Relaxed structures: Cd3Zn3SSe5

One point defect at a time was put into Cd3Zn3SSe5: Se vacancy (site 2 of 5); Se vacancy (site 3 of 5); Cd vacancy (site 3 of 3). The perfect cell has 36 atoms. Its lattice was held, and the atoms relaxed.

A neutral Se vacancy (site 2 of 5) in Cd3Zn3SSe5 (P3m1), 36-atom cell, relaxed in r2SCAN (VASP):
35
Lattice="6.178 3.5669 0 -6.178 3.5669 0 0 0 20.5642" pbc="T T T"
Cd 1.923 1.208 0.011
Cd -0.085 4.865 0.011
Se -2.088 1.205 2.482
Se 1.685 1.138 2.656
Se -0.143 5.105 2.656
Cd 1.901 3.634 3.312
Cd -2.196 3.67 3.312
Cd -0.336 0.194 4.365
Se -2.016 3.517 6.066
Se 2.125 3.554 6.066
Zn -1.659 0.958 6.514
Zn 0.052 4.137 7.098
Zn -3.557 5.02 7.098
Se -1.94 1.12 9.121
Se -4.027 4.69 9.417
Se 0.102 4.709 9.417
Cd -1.954 3.409 10.434
Cd 2.249 3.554 10.434
Cd -0.02 0.012 10.464
S -2.029 3.531 12.98
S -6.157 3.555 12.998
S 2.106 3.559 12.98
Zn -2.046 1.181 13.713
Zn -4.083 4.749 13.668
Zn 0.024 4.728 13.668
Se 2.05 1.207 16.129
Se -0.021 4.755 16.129
Se -2.089 1.206 16.171
Zn -0.009 0.005 16.904
Zn -2.086 3.595 16.98
Zn 2.022 3.575 16.98
Se -0.067 0.039 19.336
Se 1.935 3.592 19.438
Se -2.143 3.662 19.438
Cd -2.132 1.231 20.414

A neutral Se vacancy (site 2 of 5) in Cd3Zn3SSe5 (P3m1), 36-atom cell, relaxed in PBEsol (VASP):
35
Lattice="6.1377 3.5436 0 -6.1377 3.5436 0 0 0 20.4174" pbc="T T T"
Cd 1.908 1.195 0.02
Cd -0.081 4.837 0.02
Se -2.04 1.178 2.471
Se 1.672 1.108 2.648
Se -0.124 5.085 2.648
Cd -2.165 3.639 3.27
Cd 1.904 3.599 3.27
Cd -0.323 0.187 4.365
Se -2.006 3.479 6.004
Se 2.122 3.541 6.004
Zn -1.665 0.961 6.487
Zn 0.049 4.125 7.033
Zn -3.548 4.982 7.033
Se -1.94 1.12 9.057
Se -4.009 4.657 9.35
Se 0.1 4.687 9.35
Cd -0.032 0.018 10.393
Cd -1.942 3.398 10.358
Cd 2.224 3.527 10.358
S -6.121 3.534 12.907
S -2.019 3.509 12.885
S 2.089 3.537 12.885
Zn -2.037 1.176 13.61
Zn -4.058 4.721 13.559
Zn 0.02 4.697 13.559
Se 2.036 1.201 16.014
Se -0.022 4.723 16.014
Se -2.08 1.201 16.06
Zn -0.013 0.007 16.774
Zn -2.072 3.575 16.863
Zn 2.006 3.55 16.863
Se -0.065 0.038 19.199
Se -2.126 3.639 19.313
Se 1.923 3.565 19.313
Cd -2.114 1.221 20.272

A neutral Se vacancy (site 3 of 5) in Cd3Zn3SSe5 (P3m1), 36-atom cell, relaxed in r2SCAN (VASP):
{"group": "P31m", "cell": {"a": 7.134, "c": 20.564}, "sites": [["Cd", "1a", 0, 0, 0.9933], ["Cd", "2b", "1/3", "2/3", 0.9933], ["Cd", "3c", 0, 0.665, 0.1764], ["Cd", "3c", 0, 0.7478, 0.5046], ["S", "3c", 0, 0.672, 0.6302], ["Se", "1a", 0, 0, 0.1243], ["Se", "1a", 0, 0, 0.7858], ["Se", "2b", "1/3", "2/3", 0.1234], ["Se", "2b", "1/3", "2/3", 0.4689], ["Se", "2b", "1/3", "2/3", 0.7818], ["Se", "3c", 0, 0.6634, 0.3075], ["Se", "3c", 0, 0.6663, 0.9412], ["Zn", "1a", 0, 0, 0.3232], ["Zn", "1a", 0, 0, 0.666], ["Zn", "2b", "1/3", "2/3", 0.3524], ["Zn", "2b", "1/3", "2/3", 0.6596], ["Zn", "3c", 0, 0.6645, 0.8199]]}

A neutral Se vacancy (site 3 of 5) in Cd3Zn3SSe5 (P3m1), 36-atom cell, relaxed in PBEsol (VASP):
{"group": "P31m", "cell": {"a": 7.087, "c": 20.417}, "sites": [["Cd", "1a", 0, 0, 0.9932], ["Cd", "2b", "1/3", "2/3", 0.9941], ["Cd", "3c", 0, 0.666, 0.1768], ["Cd", "3c", 0, 0.7482, 0.504], ["S", "3c", 0, 0.6724, 0.6295], ["Se", "1a", 0, 0, 0.1241], ["Se", "1a", 0, 0, 0.7857], ["Se", "2b", "1/3", "2/3", 0.124], ["Se", "2b", "1/3", "2/3", 0.4696], ["Se", "2b", "1/3", "2/3", 0.7811], ["Se", "3c", 0, 0.6627, 0.3078], ["Se", "3c", 0, 0.6656, 0.9414], ["Zn", "1a", 0, 0, 0.3255], ["Zn", "1a", 0, 0, 0.6654], ["Zn", "2b", "1/3", "2/3", 0.3523], ["Zn", "2b", "1/3", "2/3", 0.6583], ["Zn", "3c", 0, 0.6641, 0.8199]]}

A neutral Cd vacancy (site 3 of 3) in Cd3Zn3SSe5 (P3m1), 36-atom cell, spin-polarized, relaxed in r2SCAN (VASP):
{"group": "P31m", "cell": {"a": 7.134, "c": 20.564}, "sites": [["Cd", "1a", 0, 0, 0.1745], ["Cd", "2b", "1/3", "2/3", 0.1787], ["Cd", "2b", "1/3", "2/3", 0.5051], ["Cd", "3c", 0, 0.3337, 0.9938], ["S", "1a", 0, 0, 0.6327], ["S", "2b", "1/3", "2/3", 0.6312], ["Se", "1a", 0, 0, 0.3022], ["Se", "1a", 0, 0, 0.9406], ["Se", "2b", "1/3", "2/3", 0.3069], ["Se", "2b", "1/3", "2/3", 0.9402], ["Se", "3c", 0, 0.2953, 0.4638], ["Se", "3c", 0, 0.3336, 0.783], ["Se", "3c", 0, 0.3362, 0.1222], ["Zn", "1a", 0, 0, 0.8188], ["Zn", "2b", "1/3", "2/3", 0.819], ["Zn", "3c", 0, 0.3256, 0.6599], ["Zn", "3c", 0, 0.3296, 0.3466]]}

A neutral Cd vacancy (site 3 of 3) in Cd3Zn3SSe5 (P3m1), 36-atom cell, spin-polarized, relaxed in PBEsol (VASP) (doubtful):
{"group": "P31m", "cell": {"a": 7.087, "c": 20.417}, "sites": [["Cd", "1a", 0, 0, 0.1743], ["Cd", "2b", "1/3", "2/3", 0.1796], ["Cd", "2b", "1/3", "2/3", 0.5049], ["Cd", "3c", 0, 0.3339, 0.9942], ["S", "1a", 0, 0, 0.629], ["S", "2b", "1/3", "2/3", 0.6306], ["Se", "1a", 0, 0, 0.3021], ["Se", "1a", 0, 0, 0.9409], ["Se", "2b", "1/3", "2/3", 0.3078], ["Se", "2b", "1/3", "2/3", 0.9405], ["Se", "3c", 0, 0.2885, 0.4649], ["Se", "3c", 0, 0.3336, 0.7824], ["Se", "3c", 0, 0.3369, 0.1228], ["Zn", "1a", 0, 0, 0.8183], ["Zn", "2b", "1/3", "2/3", 0.8185], ["Zn", "3c", 0, 0.3229, 0.6585], ["Zn", "3c", 0, 0.3285, 0.3474]]}
